Relaxed structures: Ba3VO5

In Ba3VO5, one Ba atom in 12 (10-fold site) was replaced by K, Sr or La. All runs used one cell of 36 atoms, in which the atoms and the lattice relaxed.

Ba3VO5 (I4/mcm), spin-polarized, relaxed in r2SCAN:
{"group": "I4/mcm", "cell": {"a": 7.27, "c": 11.878}, "sites": [["Ba", "4a", 0, 0, 0.25], ["Ba", "8h", 0.1796, 0.3204, 0.5], ["O", "4c", 0, 0, 0], ["O", "16l", 0.1357, 0.3643, 0.1561], ["V", "4b", 0, 0.5, 0.25]]}

Ba3VO5 (I4/mcm), spin-polarized, relaxed in PBEsol:
{"group": "I4/mcm", "cell": {"a": 7.193, "c": 11.722}, "sites": [["Ba", "4a", 0, 0, 0.25], ["Ba", "8h", 0.1788, 0.3212, 0.5], ["O", "4c", 0, 0, 0], ["O", "16l", 0.1376, 0.3624, 0.157], ["V", "4b", 0, 0.5, 0.25]]}

Ba3VO5 (I4/mcm), spin-polarized, relaxed in r2SCAN+D3(BJ):
{"group": "I4/mcm", "cell": {"a": 7.231, "c": 11.847}, "sites": [["Ba", "4a", 0, 0, 0.25], ["Ba", "8h", 0.1788, 0.3212, 0.5], ["O", "4c", 0, 0, 0], ["O", "16l", 0.1363, 0.3637, 0.1561], ["V", "4b", 0, 0.5, 0.25]]}

K substituting for Ba (10-fold site) in Ba3VO5 (I4/mcm), 1 in 12, spin-polarized, relaxed in r2SCAN:
{"group": "P422", "cell": {"a": 7.31, "c": 11.799}, "sites": [["Ba", "1b", 0, 0, 0.5], ["Ba", "1c", 0.5, 0.5, 0], ["Ba", "1d", 0.5, 0.5, 0.5], ["Ba", "8p", 0.1813, 0.3172, 0.2496], ["K", "1a", 0, 0, 0], ["O", "2g", 0, 0, 0.2692], ["O", "2h", 0.5, 0.5, 0.2446], ["O", "8p", 0.139, 0.3738, 0.908], ["O", "8p", 0.1437, 0.3756, 0.5946], ["V", "2e", 0, 0.5, 0], ["V", "2f", 0, 0.5, 0.5]]}

K substituting for Ba (10-fold site) in Ba3VO5 (I4/mcm), 1 in 12, spin-polarized, relaxed in PBEsol:
{"group": "P422", "cell": {"a": 7.232, "c": 11.678}, "sites": [["Ba", "1b", 0, 0, 0.5], ["Ba", "1c", 0.5, 0.5, 0], ["Ba", "1d", 0.5, 0.5, 0.5], ["Ba", "8p", 0.1803, 0.3173, 0.2487], ["K", "1a", 0, 0, 0], ["O", "2g", 0, 0, 0.2678], ["O", "2h", 0.5, 0.5, 0.2551], ["O", "8p", 0.14, 0.3675, 0.5915], ["O", "8p", 0.1432, 0.3748, 0.906], ["V", "2e", 0, 0.5, 0], ["V", "2f", 0, 0.5, 0.5]]}

K substituting for Ba (10-fold site) in Ba3VO5 (I4/mcm), 1 in 12, spin-polarized, relaxed in r2SCAN+D3(BJ):
{"group": "P422", "cell": {"a": 7.267, "c": 11.775}, "sites": [["Ba", "1b", 0, 0, 0.5], ["Ba", "1c", 0.5, 0.5, 0], ["Ba", "1d", 0.5, 0.5, 0.5], ["Ba", "8p", 0.1803, 0.318, 0.2496], ["K", "1a", 0, 0, 0], ["O", "2g", 0, 0, 0.2685], ["O", "2h", 0.5, 0.5, 0.2437], ["O", "8p", 0.1392, 0.3726, 0.9083], ["O", "8p", 0.1446, 0.3748, 0.5948], ["V", "2e", 0, 0.5, 0], ["V", "2f", 0, 0.5, 0.5]]}

Sr substituting for Ba (10-fold site) in Ba3VO5 (I4/mcm), 1 in 12, spin-polarized, relaxed in r2SCAN:
{"group": "P422", "cell": {"a": 7.251, "c": 11.877}, "sites": [["Ba", "1b", 0, 0, 0.5], ["Ba", "1c", 0.5, 0.5, 0], ["Ba", "1d", 0.5, 0.5, 0.5], ["Ba", "8p", 0.1795, 0.3194, 0.2479], ["O", "2g", 0, 0, 0.2202], ["O", "2h", 0.5, 0.5, 0.2643], ["O", "8p", 0.1232, 0.3524, 0.5942], ["O", "8p", 0.1464, 0.375, 0.9065], ["Sr", "1a", 0, 0, 0], ["V", "2e", 0, 0.5, 0], ["V", "2f", 0, 0.5, 0.5]]}

Sr substituting for Ba (10-fold site) in Ba3VO5 (I4/mcm), 1 in 12, spin-polarized, relaxed in PBEsol:
{"group": "P422", "cell": {"a": 7.164, "c": 11.757}, "sites": [["Ba", "1b", 0, 0, 0.5], ["Ba", "1c", 0.5, 0.5, 0], ["Ba", "1d", 0.5, 0.5, 0.5], ["Ba", "8p", 0.1779, 0.3199, 0.2485], ["O", "2g", 0, 0, 0.2212], ["O", "2h", 0.5, 0.5, 0.2586], ["O", "8p", 0.1251, 0.3512, 0.5951], ["O", "8p", 0.144, 0.3682, 0.9087], ["Sr", "1a", 0, 0, 0], ["V", "2e", 0, 0.5, 0], ["V", "2f", 0, 0.5, 0.5]]}

Sr substituting for Ba (10-fold site) in Ba3VO5 (I4/mcm), 1 in 12, spin-polarized, relaxed in r2SCAN+D3(BJ):
{"group": "P422", "cell": {"a": 7.212, "c": 11.847}, "sites": [["Ba", "1b", 0, 0, 0.5], ["Ba", "1c", 0.5, 0.5, 0], ["Ba", "1d", 0.5, 0.5, 0.5], ["Ba", "8p", 0.1785, 0.3202, 0.2479], ["O", "2g", 0, 0, 0.2215], ["O", "2h", 0.5, 0.5, 0.2632], ["O", "8p", 0.1246, 0.3523, 0.594], ["O", "8p", 0.1459, 0.3731, 0.9065], ["Sr", "1a", 0, 0, 0], ["V", "2e", 0, 0.5, 0], ["V", "2f", 0, 0.5, 0.5]]}

La substituting for Ba (10-fold site) in Ba3VO5 (I4/mcm), 1 in 12, spin-polarized, relaxed in r2SCAN:
{"group": "P422", "cell": {"a": 7.229, "c": 11.888}, "sites": [["Ba", "1b", 0, 0, 0.5], ["Ba", "1c", 0.5, 0.5, 0], ["Ba", "1d", 0.5, 0.5, 0.5], ["Ba", "8p", 0.1803, 0.3231, 0.248], ["La", "1a", 0, 0, 0], ["O", "2g", 0, 0, 0.1951], ["O", "2h", 0.5, 0.5, 0.2614], ["O", "8p", 0.1234, 0.3497, 0.5962], ["O", "8p", 0.1458, 0.3694, 0.9072], ["V", "2e", 0, 0.5, 0], ["V", "2f", 0, 0.5, 0.5]]}

La substituting for Ba (10-fold site) in Ba3VO5 (I4/mcm), 1 in 12, spin-polarized, relaxed in PBEsol:
{"group": "P422", "cell": {"a": 7.127, "c": 11.836}, "sites": [["Ba", "1b", 0, 0, 0.5], ["Ba", "1c", 0.5, 0.5, 0], ["Ba", "1d", 0.5, 0.5, 0.5], ["Ba", "8p", 0.1791, 0.3237, 0.2481], ["La", "1a", 0, 0, 0], ["O", "2g", 0, 0, 0.1949], ["O", "2h", 0.5, 0.5, 0.2636], ["O", "8p", 0.1217, 0.3478, 0.5964], ["O", "8p", 0.1479, 0.37, 0.9071], ["V", "2e", 0, 0.5, 0], ["V", "2f", 0, 0.5, 0.5]]}

La substituting for Ba (10-fold site) in Ba3VO5 (I4/mcm), 1 in 12, spin-polarized, relaxed in r2SCAN+D3(BJ):
{"group": "P422", "cell": {"a": 7.188, "c": 11.857}, "sites": [["Ba", "1b", 0, 0, 0.5], ["Ba", "1c", 0.5, 0.5, 0], ["Ba", "1d", 0.5, 0.5, 0.5], ["Ba", "8p", 0.1795, 0.3237, 0.2483], ["La", "1a", 0, 0, 0], ["O", "2g", 0, 0, 0.196], ["O", "2h", 0.5, 0.5, 0.2603], ["O", "8p", 0.1249, 0.3493, 0.5963], ["O", "8p", 0.146, 0.368, 0.9074], ["V", "2e", 0, 0.5, 0], ["V", "2f", 0, 0.5, 0.5]]}
